Relaxed structures: Ti3O5

In Ti3O5, every O atom was replaced by S or Se. Each began in the structure of Ti3O5, and the atoms and the lattice relaxed within its symmetry.

Ti3O5 (C2/c), relaxed in WC (SIESTA):
{"group": "C2/c", "cell": {"a": 10.083, "b": 5.015, "c": 7.158, "beta": 111.91}, "sites": [["O", "4e", 0, 0.187, 0.25], ["O", "8f", 0.0818, 0.3418, 0.9412], ["O", "8f", 0.1898, 0.163, 0.652], ["Ti", "4a", 0, 0, 0], ["Ti", "8f", 0.1281, 0.4885, 0.2181]]}

Ti3S5 (C2/c), relaxed in PBEsol (VASP):
{"group": "C2/c", "cell": {"a": 11.549, "b": 5.82, "c": 8.912, "beta": 112.32}, "sites": [["S", "4e", 0, 0.1714, 0.75], ["S", "8f", 0.1061, 0.3283, 0.4451], ["S", "8f", 0.2009, 0.1632, 0.1493], ["Ti", "4a", 0, 0, 0], ["Ti", "8f", 0.0991, 0.4969, 0.1809]]}

Ti3S5 (C2/c), relaxed in WC (SIESTA):
{"group": "C2/c", "cell": {"a": 11.562, "b": 5.86, "c": 8.937, "beta": 112.12}, "sites": [["S", "4e", 0, 0.1717, 0.75], ["S", "8f", 0.1062, 0.3277, 0.4453], ["S", "8f", 0.2012, 0.1649, 0.147], ["Ti", "4a", 0, 0, 0], ["Ti", "8f", 0.1, 0.4966, 0.1812]]}

Ti3Se5 (C2/c), relaxed in PBEsol (VASP):
{"group": "C2/c", "cell": {"a": 12.073, "b": 6.078, "c": 9.349, "beta": 112.34}, "sites": [["Se", "4e", 0, 0.1672, 0.75], ["Se", "8f", 0.1111, 0.3257, 0.4465], ["Se", "8f", 0.2032, 0.1654, 0.1486], ["Ti", "4a", 0, 0, 0], ["Ti", "8f", 0.0947, 0.4956, 0.178]]}

Ti3Se5 (C2/c), relaxed in WC (SIESTA):
{"group": "C2/c", "cell": {"a": 12.152, "b": 6.156, "c": 9.402, "beta": 112.22}, "sites": [["Se", "4e", 0, 0.168, 0.75], ["Se", "8f", 0.1107, 0.3253, 0.4473], ["Se", "8f", 0.2031, 0.1669, 0.1468], ["Ti", "4a", 0, 0, 0], ["Ti", "8f", 0.0959, 0.4948, 0.1796]]}
